Trigonal Ta5Mo3 from first principles

This crystal was derived from W5Mo3 (R32; itself made from W by substitution) by replacing W by Ta.

We optimised the atoms and lattice with plane-wave PBEsol in Quantum ESPRESSO, keeping the symmetry. For comparison we relaxed it with the machine-learned potential PET-OMat-S and r2SCAN (VASP).

Computing times, on virtual CPUs of a shared Intel Xeon server
Method | k-points | One run
PBEsol (Quantum ESPRESSO) | 7×7×7 | 3.1 min on 8 CPUs
r2SCAN (VASP) | 7×7×7 | not given
PET-OMat-S | n/a | under 1 s on 1 CPU
One run is the wall time to compute the 8-atom cell from scratch, at fixed geometry with those k-points, plus any analysis of its bands, orbitals and charges, which differs between methods.

The density of states is a broadened average over interpolated bands, and can be 20% or more from the value at the Fermi level itself.

The crystal is trigonal (R32). Its primitive cell in POSCAR format:
Ta5Mo3
1.0
3.6587 2.1124 2.9479
-3.6587 2.1124 2.9479
0 -4.2248 2.9479
Mo Ta
3 5
Direct
0.5 0.7582 0.2418
0.7582 0.2418 0.5
0.2418 0.5 0.7582
0 0.7568 0.2432
0.7568 0.2432 0
0.2432 0 0.7568
0.738 0.738 0.738
0.262 0.262 0.262

Formation energy (eV/atom): PBEsol gives 0.025, PET-OMat-S gives −0.019, r2SCAN gives 0.011
Volume per atom (Å³): PBEsol gives 17.09, PET-OMat-S gives 17.62, r2SCAN gives 17.48
Bulk modulus (GPa): PET-OMat-S gives 211
Density of states at E_F (states/eV per atom): PBEsol gives 1.07, r2SCAN gives 0.95

It has no band gap in PBEsol, and the states at the Fermi level are mainly Ta d and Mo d.

At 0 K, PET-OMat-S finds no imaginary vibration in a supercell of 64 atoms. In PBEsol it is unstable against its elements.